Relaxed structures: MgCd2Zn3Te6

In MgCd2Zn3Te6, every Cd atom was replaced by Hg or Pb. Each began in the structure of MgCd2Zn3Te6, and the atoms and the lattice relaxed within its symmetry.

MgCd2Zn3Te6 (Pmm2), relaxed in HSE06:
{"group": "Pmm2", "cell": {"a": 4.472, "b": 4.474, "c": 19.094}, "sites": [["Cd", "1a", 0, 0, 0.0021], ["Cd", "1a", 0, 0, 0.3373], ["Mg", "1d", 0.5, 0.5, 0.8256], ["Te", "1b", 0, 0.5, 0.0922], ["Te", "1b", 0, 0.5, 0.4274], ["Te", "1b", 0, 0.5, 0.7385], ["Te", "1c", 0.5, 0, 0.2471], ["Te", "1c", 0.5, 0, 0.5827], ["Te", "1c", 0.5, 0, 0.9119], ["Zn", "1a", 0, 0, 0.6606], ["Zn", "1d", 0.5, 0.5, 0.1697], ["Zn", "1d", 0.5, 0.5, 0.5049]]}

MgCd2Zn3Te6 (Pmm2), relaxed in PBEsol:
{"group": "Pmm2", "cell": {"a": 4.421, "b": 4.425, "c": 18.892}, "sites": [["Cd", "1a", 0, 0, 0.0033], ["Cd", "1a", 0, 0, 0.3375], ["Mg", "1d", 0.5, 0.5, 0.8253], ["Te", "1b", 0, 0.5, 0.0934], ["Te", "1b", 0, 0.5, 0.4277], ["Te", "1b", 0, 0.5, 0.7366], ["Te", "1c", 0.5, 0, 0.2472], ["Te", "1c", 0.5, 0, 0.5818], ["Te", "1c", 0.5, 0, 0.9131], ["Zn", "1a", 0, 0, 0.6593], ["Zn", "1d", 0.5, 0.5, 0.1704], ["Zn", "1d", 0.5, 0.5, 0.5046]]}

MgHg2Zn3Te6 (Pmm2), relaxed in PBEsol:
{"group": "Pmm2", "cell": {"a": 4.43, "b": 4.436, "c": 18.862}, "sites": [["Hg", "1a", 0, 0, 0.0035], ["Hg", "1a", 0, 0, 0.3377], ["Mg", "1d", 0.5, 0.5, 0.8251], ["Te", "1b", 0, 0.5, 0.0938], ["Te", "1b", 0, 0.5, 0.4282], ["Te", "1b", 0, 0.5, 0.7364], ["Te", "1c", 0.5, 0, 0.2467], ["Te", "1c", 0.5, 0, 0.5817], ["Te", "1c", 0.5, 0, 0.9125], ["Zn", "1a", 0, 0, 0.6593], ["Zn", "1d", 0.5, 0.5, 0.1704], ["Zn", "1d", 0.5, 0.5, 0.5047]]}

MgHg2Zn3Te6 (Pmm2), relaxed in r2SCAN:
{"group": "Pmm2", "cell": {"a": 4.461, "b": 4.468, "c": 19.039}, "sites": [["Hg", "1a", 0, 0, 0.0028], ["Hg", "1a", 0, 0, 0.3378], ["Mg", "1d", 0.5, 0.5, 0.825], ["Te", "1b", 0, 0.5, 0.0934], ["Te", "1b", 0, 0.5, 0.4286], ["Te", "1b", 0, 0.5, 0.7373], ["Te", "1c", 0.5, 0, 0.2464], ["Te", "1c", 0.5, 0, 0.5823], ["Te", "1c", 0.5, 0, 0.9113], ["Zn", "1a", 0, 0, 0.6599], ["Zn", "1d", 0.5, 0.5, 0.1701], ["Zn", "1d", 0.5, 0.5, 0.5052]]}

MgPb2Zn3Te6 (Pmm2), unstable to distortion according to a learned potential, relaxed in PBEsol:
{"group": "Pmm2", "cell": {"a": 4.46, "b": 4.464, "c": 20.553}, "sites": [["Mg", "1d", 0.5, 0.5, 0.189], ["Pb", "1a", 0, 0, 0.0049], ["Pb", "1a", 0, 0, 0.6553], ["Te", "1b", 0, 0.5, 0.1091], ["Te", "1b", 0, 0.5, 0.4105], ["Te", "1b", 0, 0.5, 0.7605], ["Te", "1c", 0.5, 0, 0.2697], ["Te", "1c", 0.5, 0, 0.5504], ["Te", "1c", 0.5, 0, 0.8999], ["Zn", "1a", 0, 0, 0.34], ["Zn", "1d", 0.5, 0.5, 0.4806], ["Zn", "1d", 0.5, 0.5, 0.8301]]}

MgPb2Zn3Te6 (Pmm2), unstable to distortion according to a learned potential, relaxed in r2SCAN:
{"group": "Pmm2", "cell": {"a": 4.498, "b": 4.502, "c": 20.728}, "sites": [["Mg", "1d", 0.5, 0.5, 0.1892], ["Pb", "1a", 0, 0, 0.0057], ["Pb", "1a", 0, 0, 0.6552], ["Te", "1b", 0, 0.5, 0.1102], ["Te", "1b", 0, 0.5, 0.4099], ["Te", "1b", 0, 0.5, 0.7606], ["Te", "1c", 0.5, 0, 0.2689], ["Te", "1c", 0.5, 0, 0.5501], ["Te", "1c", 0.5, 0, 0.9005], ["Zn", "1a", 0, 0, 0.3394], ["Zn", "1d", 0.5, 0.5, 0.48], ["Zn", "1d", 0.5, 0.5, 0.8304]]}

MgPb2Zn3Te6 (Pmm2), held on the lattice of MgCd2Zn3Te6, relaxed in HSE06:
{"group": "Pmm2", "cell": {"a": 4.472, "b": 4.474, "c": 19.094}, "sites": [["Mg", "1d", 0.5, 0.5, 0.8101], ["Pb", "1a", 0, 0, 0.3451], ["Pb", "1a", 0, 0, 0.9931], ["Te", "1b", 0, 0.5, 0.0993], ["Te", "1b", 0, 0.5, 0.4513], ["Te", "1b", 0, 0.5, 0.732], ["Te", "1c", 0.5, 0, 0.2385], ["Te", "1c", 0.5, 0, 0.5911], ["Te", "1c", 0.5, 0, 0.8874], ["Zn", "1a", 0, 0, 0.6617], ["Zn", "1d", 0.5, 0.5, 0.1691], ["Zn", "1d", 0.5, 0.5, 0.5212]]}

MgPb2Zn3Te6 (Pmm2), held on the lattice of MgCd2Zn3Te6, relaxed in PBEsol:
{"group": "Pmm2", "cell": {"a": 4.421, "b": 4.425, "c": 18.892}, "sites": [["Mg", "1d", 0.5, 0.5, 0.8096], ["Pb", "1a", 0, 0, 0.3455], ["Pb", "1a", 0, 0, 0.9939], ["Te", "1b", 0, 0.5, 0.1006], ["Te", "1b", 0, 0.5, 0.4521], ["Te", "1b", 0, 0.5, 0.7303], ["Te", "1c", 0.5, 0, 0.2383], ["Te", "1c", 0.5, 0, 0.5905], ["Te", "1c", 0.5, 0, 0.8879], ["Zn", "1a", 0, 0, 0.6606], ["Zn", "1d", 0.5, 0.5, 0.1696], ["Zn", "1d", 0.5, 0.5, 0.5212]]}

MgPb2Zn3Te6 (Pmm2), held on the lattice of MgCd2Zn3Te6, relaxed in r2SCAN:
{"group": "Pmm2", "cell": {"a": 4.456, "b": 4.46, "c": 19.068}, "sites": [["Mg", "1d", 0.5, 0.5, 0.8096], ["Pb", "1a", 0, 0, 0.3455], ["Pb", "1a", 0, 0, 0.9933], ["Te", "1b", 0, 0.5, 0.1001], ["Te", "1b", 0, 0.5, 0.4522], ["Te", "1b", 0, 0.5, 0.731], ["Te", "1c", 0.5, 0, 0.2383], ["Te", "1c", 0.5, 0, 0.5909], ["Te", "1c", 0.5, 0, 0.8871], ["Zn", "1a", 0, 0, 0.6611], ["Zn", "1d", 0.5, 0.5, 0.1694], ["Zn", "1d", 0.5, 0.5, 0.5215]]}
